Relaxed structures: GdC2

Films of GdC2 with (110) faces were cut to different thicknesses. Each has the bulk's composition, and bare surfaces. The in-plane lattice was held at the bulk's, and all atoms relaxed.

The (110) surface of GdC2 (I4/mmm), 5.2 Å film, spin-polarized, not the ground state, relaxed in PBEsol (VASP):
6
Lattice="4.05 0.0003 0 -0.7247 3.9846 0 0 0 15.5948" pbc="T T F"
C 3.55 0.417 6.464
C -0.225 3.568 6.464
Gd 1.663 1.992 6.599
Gd 0 0 8.996
C 2.162 1.576 9.131
C 1.163 2.409 9.131

The (110) surface of GdC2 (I4/mmm), 7.8 Å film, spin-polarized, not the ground state, relaxed in PBEsol (VASP):
9
Lattice="4.05 0.0003 0 -0.7247 3.9846 0 0 0 18.1896" pbc="T T F"
C 3.555 0.413 6.429
C -0.23 3.572 6.429
Gd 1.663 1.992 6.653
Gd 0 0 9.095
C 2.172 1.568 9.095
C 1.154 2.417 9.095
Gd 1.663 1.992 11.536
C 3.555 0.413 11.76
C -0.23 3.572 11.76

The (110) surface of GdC2 (I4/mmm), 10.4 Å film, spin-polarized, not the ground state, relaxed in PBEsol (VASP):
12
Lattice="4.05 0.0003 0 -0.7247 3.9846 0 0 0 20.7843" pbc="T T F"
C 3.554 0.414 6.441
C -0.229 3.571 6.441
Gd 1.663 1.992 6.631
Gd 0 0 9.13
C 2.166 1.572 9.091
C 1.159 2.413 9.091
C 3.546 0.42 11.693
Gd 1.663 1.992 11.655
C -0.221 3.564 11.693
Gd 0 0 14.154
C 2.158 1.579 14.343
C 1.167 2.406 14.343

The (110) surface of GdC2 (I4/mmm), 13.0 Å film, spin-polarized, not the ground state, relaxed in PBEsol (VASP):
15
Lattice="4.05 0.0003 0 -0.7247 3.9846 0 0 0 23.3791" pbc="T T F"
C 3.554 0.414 6.442
C -0.229 3.571 6.442
Gd 1.663 1.992 6.637
Gd 0 0 9.123
C 2.166 1.572 9.1
C 1.159 2.413 9.1
C 3.55 0.417 11.69
Gd 1.663 1.992 11.69
C -0.225 3.568 11.69
Gd 0 0 14.256
C 2.166 1.572 14.279
C 1.159 2.413 14.279
Gd 1.663 1.992 16.742
C 3.554 0.414 16.937
C -0.229 3.571 16.937
